Orthorhombic ScInZr2C4 from first principles

This crystal was built from ScInZr2N4 (Cmmm; itself made from ZrN by substitution) by replacing N by C.

The geometry is from r2SCAN (our DFT code, 500 eV cutoff) under symmetry constraints. Values from the hybrid HSE06 (our DFT code) and PBEsol (our DFT code) follow a separate relaxation.

Computing times, on virtual CPUs of a shared Intel Xeon server
Method | k-points | One run
r2SCAN (our DFT code) | 7×7×12 | 95 s on 1 CPU
PBEsol (our DFT code) | 7×7×12 | 66 s on 1 CPU
rMS-RPBEl (VASP) | 7×7×12 | not given
r2SCAN+SOC (our DFT code) | 7×7×12 | 1.8 min on 2 CPUs
HSE06 (our DFT code) | 6×6×10 | 87 s on 4 CPUs
HISS (our DFT code) | 6×6×10 | 66 s on 4 CPUs
One run is the wall time to compute the 8-atom cell from scratch, at fixed geometry with those k-points, plus any analysis of its bands, orbitals and charges, which differs between methods.

The formation energy's elemental references include diamond-cubic C. The resistivity is only the part that phonons cause in a perfect, ordered crystal, by the Boltzmann equation with harmonic phonons and no thermal expansion. In tests, half of 74 compounds measured 1.1 to 2 times r2SCAN's value, or 1.2 to 2.1 times PBEsol's, in part from their defects. A quarter measured more, carbides often several times as much, and a few about a third less than was computed. The mean over directions is the inverse of the mean conductivity, and is near a polycrystal's value. HSE06 tends to make a metal's bands too wide and its moments too large, so a GGA is often nearer to measurement.

The crystal is orthorhombic (Cmmm). Its primitive cell in fractional coordinates:
a, b, c = 5.776, 5.776, 3.361 Å; α, β, γ = 90°, 90°, 109.82°
C 0.7587 0.7587 0
C 0.2424 0.7576 0.5
C 0.7576 0.2424 0.5
C 0.2413 0.2413 0
Sc 0 0 0.5
Zr 0.5 0 0
Zr 0 0.5 0
In 0.5 0.5 0.5

Property | r2SCAN | HSE06 | PBEsol
Formation energy (eV/atom) | −0.209 | −0.072 | −0.075
Volume per atom (Å³) | 13.19 | 13.05 | 12.85
Resistivity from phonons at 300 K (mean over directions), in μΩ cm | 35.7 | n/a | 33.3
Bulk modulus (GPa) | n/a | n/a | 192

It has no band gap in r2SCAN, and the states at the Fermi level are mainly C p. It has none in HSE06 or HISS either.

At 0 K, r2SCAN finds no imaginary vibration in a supercell of 128 atoms.